Trigonal CuAlF6 from first principles

CuAlF6 was derived from CuAlF6 (R-3) by rearranging the Al and Cu atoms into a pattern of space group P3. Under r2SCAN, the cell relaxed in another spin state than its last run found. The relaxed state has a net moment of 2.6 μB per cell, against 3.8, and lies 0.076 eV per cell higher. The last r2SCAN run on this cell left a force of 0.30 eV/Å, so it isn't at rest in the electronic state that this run found.

Method
r2SCAN: meta-GGA DFT (VASP), gave the structure
PBEsol: plane-wave DFT (VASP), relaxed for itself
SevenNet-l3i5: machine-learned potential, relaxed for itself

Computing times, on virtual CPUs of a shared Intel Xeon server
Method | k-points | One run
r2SCAN (VASP) | 8×8×3 | not given
r2SCAN (GPAW) | 8×8×3 | 67 min on 8 CPUs
PBEsol (VASP) | 8×8×3 | not given
HSE06 (VASP) | 4×4×2 | not given
SevenNet-l3i5 | n/a | 1.7 s on 1 CPU
PBEsol+DMFT (w2dynamics) | 8×8×4 | not given
One run is the wall time to compute the 24-atom cell from scratch, at fixed geometry with those k-points, plus any analysis of its bands, orbitals and charges, which differs between methods. DMFT's k-points and times are for primitive cells, which can have fewer atoms, and one run covers its bands and all the iterations of its loop.

r2SCAN tends to overstate a metal's moments. r2SCAN often misses the gap of magnetic compounds like this one. The density of states is a broadened average over interpolated bands, and can be 20% or more from the value at the Fermi level itself. The spins were started parallel, and another order may lie lower.

Structure
The crystal is trigonal, P3 (No. 143), with a = 4.837 Å, c = 12.804 Å. Its sites are F 3d (0.0398, 0.3246, 0.5809), 3d (0.3333, 0.0641, 0.9128), 3d (0.3976, 0.0002, 0.2472), 3d (0.3215, 0.2860, 0.4189), 3d (0.6223, 0.0074, 0.7511), 3d (0.2830, 0.3226, 0.0751); Al 1a (0, 0, 0.5000), 1c (2/3, 1/3, 0.8322), 1a (0, 0, 0.9935); Cu 1b (1/3, 2/3, 0.1593), 1c (2/3, 1/3, 0.3354), 1b (1/3, 2/3, 0.6655).

Properties
Property | r2SCAN | PBEsol | SevenNet-l3i5
Formation energy (eV/atom) | −2.700 | n/a | −2.451
Spin moment per atom (μB) | 0.16 | 0.08 | n/a
Volume per atom (Å³) | 10.81 | n/a | 11.67
Bulk modulus (GPa) | n/a | n/a | 37
Density of states within 0.4 eV of E_F (states/eV per atom) | 0.21 | 0.21 | n/a

It has no band gap in r2SCAN, and the states at the Fermi level are mainly Cu d and F p. In GPAW, r2SCAN converged to another spin state. Dynamical mean-field theory (PBEsol+DMFT in w2dynamics; U = 9.4 eV and J = 0.98 eV on Cu d; a static U of 12 eV on F p) describes the paramagnet at 600 K. Such results depend on U and J, and a gap is typically 0.6 eV off. The paramagnet is an insulator, whose states are 41% Cu d just below the gap and 90% just above. It has a gap of about 4.6 eV and unscreened d moments of up to 1.8 μB.

Stability
At 0 K, SevenNet-l3i5 finds no imaginary vibration at the zone centre. In r2SCAN another ordering, of space group P-3, lies 57 meV/atom lower.